Sr4Ti4O11 (Amm2)

The starting structure is a calculated one from the Open Quantum Materials Database.

Structure relaxed by r2SCAN in the program VASP. Relaxed separately: PBEsol (VASP) and the machine-learned potential MACE-MPA-0.

Computing times, on virtual CPUs of a shared AMD EPYC server
Method | k-points | One run
r2SCAN (VASP) | 6×6×4 | 7.6 min on 16 CPUs
PBEsol (VASP) | 6×6×4 | 4.7 min on 16 CPUs
TPSS (VASP) | 6×6×4 | 40 min on 16 CPUs
v2-sregTM (VASP) | 6×6×4 | 6.8 min on 12 CPUs
HSE06 (VASP) | 3×3×2 | 36 min on 16 CPUs
MACE-MPA-0 | n/a | under 1 s on 1 CPU
One run is the wall time to compute the 19-atom cell from scratch, at fixed geometry with those k-points, plus any analysis of its bands, orbitals and charges, which differs between methods.

r2SCAN tends to overstate a metal's moments. Optical values are for the mean permittivity over polarisations, from direct transitions, broadened by 0.1 eV or more, and lack excitons, local fields and phonons. They have a k-mesh of their own (8×8×6), which can leave them a few per cent off. Free electrons have Gaussian fillings of 0.2 eV here, and an assumed damping of 0.1 eV. In tests on transparent crystals, the index at 589 nm was typically 11% too high in PBEsol and 6% too high in r2SCAN. In tests on known metals, the reflectance of orange or red light was typically 5 points off, but up to 30 in coloured ones such as copper and gold. Where d or f shells are partly filled, semilocal DFT can put their empty levels several eV too low, or make an insulator a metal, and the spectrum is then far off. The spins were started parallel, and another order may lie lower.

{"space_group": "Amm2 (No. 38)", "abc_angstrom": [7.856, 7.851, 7.846], "angles": [90, 90, 90], "sites": [["O", "8f", 0.2461, 0.2396, 0.2532], ["O", "4d", 0, 0.2267, 0.0004], ["O", "4e", 0.5, 0.2562, 0.0032], ["O", "2b", 0.5, 0, 0.2468], ["O", "2a", 0, 0, 0.721], ["O", "2b", 0.5, 0, 0.7582], ["Ti", "4e", 0.5, 0.2472, 0.2536], ["Ti", "4d", 0, 0.2618, 0.2535], ["Sr", "4c", 0.2592, 0, 0.0028], ["Sr", "4c", 0.262, 0, 0.5052]]}

Formation energy (eV/atom): r2SCAN gives −3.357, PBEsol gives −3.158, MACE-MPA-0 gives −3.180
Spin moment per atom (μB): r2SCAN gives 0.10, PBEsol gives 0.08
Volume per atom (Å³): r2SCAN gives 12.74, PBEsol gives 12.54, MACE-MPA-0 gives 13.05
Reflectance at 589 nm (%): r2SCAN gives 12.2, PBEsol gives 11.8
Refractive index at 589 nm: r2SCAN gives 1.86, PBEsol gives 1.96

It has no band gap in r2SCAN, and the states at the Fermi level are mainly Ti d.

At 0 K, MACE-MPA-0 finds no imaginary vibration in a supercell of 76 atoms.